Relaxed structures: Ga2Al3PAs4

In Ga2Al3PAs4, one Al atom in 21 (site 2 of 3) was replaced by Be or Zn. All runs used one cell of 70 atoms, in which the atoms and the lattice relaxed.

Ga2Al3PAs4 (R3m), relaxed in r2SCAN:
{"group": "R3m", "cell": {"a": 3.983, "c": 48.771}, "sites": [["Al", "3a", 0, 0, 0.2015], ["Al", "3a", 0, 0, 0.3999], ["Al", "3a", 0, 0, 0.8007], ["As", "3a", 0, 0, 0.0496], ["As", "3a", 0, 0, 0.4503], ["As", "3a", 0, 0, 0.649], ["As", "3a", 0, 0, 0.8511], ["Ga", "3a", 0, 0, 0.5987], ["Ga", "3a", 0, 0, 0.9993], ["P", "3a", 0, 0, 0.2501]]}

Be substituting for Al (site 2 of 3) in Ga2Al3PAs4 (R3m), 1 in 21, relaxed in r2SCAN:
{"group": "R3", "cell": {"a": 10.508, "c": 48.66}, "sites": [["Al", "3a", 0, 0, 0.1145], ["Al", "3a", 0, 0, 0.9154], ["Al", "9b", 0.0464, 0.8137, 0.5816], ["Al", "9b", 0.0478, 0.8091, 0.7812], ["Al", "9b", 0.0533, 0.8107, 0.1813], ["Al", "9b", 0.1402, 0.4233, 0.5147], ["Al", "9b", 0.1429, 0.4283, 0.9155], ["Al", "9b", 0.1438, 0.4299, 0.1156], ["As", "3a", 0, 0, 0.1648], ["As", "3a", 0, 0, 0.3632], ["As", "3a", 0, 0, 0.5622], ["As", "3a", 0, 0, 0.764], ["As", "9b", 0.0469, 0.809, 0.0298], ["As", "9b", 0.0474, 0.8099, 0.4307], ["As", "9b", 0.048, 0.8093, 0.2319], ["As", "9b", 0.0494, 0.8103, 0.8314], ["As", "9b", 0.1414, 0.4285, 0.7642], ["As", "9b", 0.1428, 0.4284, 0.3632], ["As", "9b", 0.1432, 0.428, 0.5652], ["As", "9b", 0.1544, 0.4436, 0.1657], ["Be", "3a", 0, 0, 0.515], ["Ga", "3a", 0, 0, 0.3128], ["Ga", "3a", 0, 0, 0.7138], ["Ga", "9b", 0.0468, 0.8087, 0.9793], ["Ga", "9b", 0.0475, 0.8095, 0.3805], ["Ga", "9b", 0.1422, 0.4287, 0.7139], ["Ga", "9b", 0.1431, 0.4289, 0.3127], ["P", "3a", 0, 0, 0.9642], ["P", "9b", 0.0474, 0.8101, 0.6306], ["P", "9b", 0.1429, 0.4284, 0.9643]]}

Be substituting for Al (site 2 of 3) in Ga2Al3PAs4 (R3m), 1 in 21, relaxed in PBEsol:
{"group": "R3", "cell": {"a": 10.493, "c": 48.598}, "sites": [["Al", "3a", 0, 0, 0.1712], ["Al", "3a", 0, 0, 0.3702], ["Al", "9b", 0.0472, 0.2367, 0.8367], ["Al", "9b", 0.0478, 0.2384, 0.0368], ["Al", "9b", 0.0505, 0.2438, 0.4377], ["Al", "9b", 0.1423, 0.7144, 0.1712], ["Al", "9b", 0.1444, 0.7207, 0.771], ["Al", "9b", 0.1474, 0.7129, 0.3707], ["As", "3a", 0, 0, 0.1209], ["As", "3a", 0, 0, 0.5218], ["As", "3a", 0, 0, 0.7238], ["As", "3a", 0, 0, 0.9226], ["As", "9b", 0.0435, 0.2209, 0.7865], ["As", "9b", 0.046, 0.2382, 0.1883], ["As", "9b", 0.0477, 0.2383, 0.5893], ["As", "9b", 0.0487, 0.2388, 0.3871], ["As", "9b", 0.1423, 0.7134, 0.9226], ["As", "9b", 0.1425, 0.7146, 0.7204], ["As", "9b", 0.1433, 0.714, 0.5217], ["As", "9b", 0.1437, 0.7164, 0.1209], ["Be", "3a", 0, 0, 0.7707], ["Ga", "3a", 0, 0, 0.572], ["Ga", "3a", 0, 0, 0.973], ["Ga", "9b", 0.0467, 0.2379, 0.2385], ["Ga", "9b", 0.0475, 0.2378, 0.6397], ["Ga", "9b", 0.142, 0.7134, 0.9732], ["Ga", "9b", 0.1428, 0.7142, 0.5719], ["P", "3a", 0, 0, 0.3214], ["P", "9b", 0.0479, 0.2383, 0.988], ["P", "9b", 0.1435, 0.714, 0.3217]]}

Zn substituting for Al (site 2 of 3) in Ga2Al3PAs4 (R3m), 1 in 21, relaxed in r2SCAN:
{"group": "R3", "cell": {"a": 10.531, "c": 48.786}, "sites": [["Al", "3a", 0, 0, 0.1714], ["Al", "3a", 0, 0, 0.3701], ["Al", "9b", 0.0466, 0.2398, 0.4376], ["Al", "9b", 0.0476, 0.238, 0.0368], ["Al", "9b", 0.0478, 0.239, 0.8377], ["Al", "9b", 0.1423, 0.7138, 0.1714], ["Al", "9b", 0.1435, 0.7165, 0.7709], ["Al", "9b", 0.1448, 0.7139, 0.37], ["As", "3a", 0, 0, 0.1211], ["As", "3a", 0, 0, 0.5218], ["As", "3a", 0, 0, 0.7203], ["As", "3a", 0, 0, 0.9225], ["As", "9b", 0.0475, 0.2372, 0.7878], ["As", "9b", 0.0477, 0.2382, 0.5892], ["As", "9b", 0.048, 0.2385, 0.3871], ["As", "9b", 0.0481, 0.2382, 0.1886], ["As", "9b", 0.1419, 0.7128, 0.1211], ["As", "9b", 0.1424, 0.7144, 0.7204], ["As", "9b", 0.1431, 0.7148, 0.9225], ["As", "9b", 0.1434, 0.7142, 0.5218], ["Ga", "3a", 0, 0, 0.572], ["Ga", "3a", 0, 0, 0.9729], ["Ga", "9b", 0.0477, 0.2379, 0.6395], ["Ga", "9b", 0.0481, 0.2382, 0.2387], ["Ga", "9b", 0.1429, 0.7143, 0.572], ["Ga", "9b", 0.1431, 0.7146, 0.9729], ["P", "3a", 0, 0, 0.3214], ["P", "9b", 0.0475, 0.238, 0.9881], ["P", "9b", 0.1425, 0.7145, 0.3213], ["Zn", "3a", 0, 0, 0.7705]]}

Zn substituting for Al (site 2 of 3) in Ga2Al3PAs4 (R3m), 1 in 21, relaxed in PBEsol:
{"group": "R3", "cell": {"a": 10.516, "c": 48.728}, "sites": [["Al", "3a", 0, 0, 0.0585], ["Al", "3a", 0, 0, 0.2572], ["Al", "9b", 0.047, 0.8088, 0.9239], ["Al", "9b", 0.0471, 0.8117, 0.7254], ["Al", "9b", 0.05, 0.8102, 0.3243], ["Al", "9b", 0.1398, 0.4267, 0.6577], ["Al", "9b", 0.1421, 0.4275, 0.2576], ["Al", "9b", 0.1428, 0.4286, 0.0585], ["As", "3a", 0, 0, 0.3075], ["As", "3a", 0, 0, 0.5059], ["As", "3a", 0, 0, 0.708], ["As", "3a", 0, 0, 0.9067], ["As", "9b", 0.046, 0.8085, 0.9742], ["As", "9b", 0.0475, 0.8102, 0.5734], ["As", "9b", 0.0477, 0.809, 0.3749], ["As", "9b", 0.0481, 0.8098, 0.1726], ["As", "9b", 0.1429, 0.4285, 0.506], ["As", "9b", 0.1429, 0.4281, 0.7082], ["As", "9b", 0.1432, 0.4284, 0.9065], ["As", "9b", 0.1447, 0.4308, 0.3075], ["Ga", "3a", 0, 0, 0.4556], ["Ga", "3a", 0, 0, 0.8565], ["Ga", "9b", 0.0476, 0.8096, 0.5232], ["Ga", "9b", 0.0479, 0.8098, 0.1223], ["Ga", "9b", 0.1431, 0.4287, 0.4556], ["Ga", "9b", 0.1432, 0.4285, 0.8564], ["P", "3a", 0, 0, 0.1073], ["P", "9b", 0.0478, 0.8092, 0.7741], ["P", "9b", 0.1427, 0.4286, 0.1072], ["Zn", "3a", 0, 0, 0.6582]]}
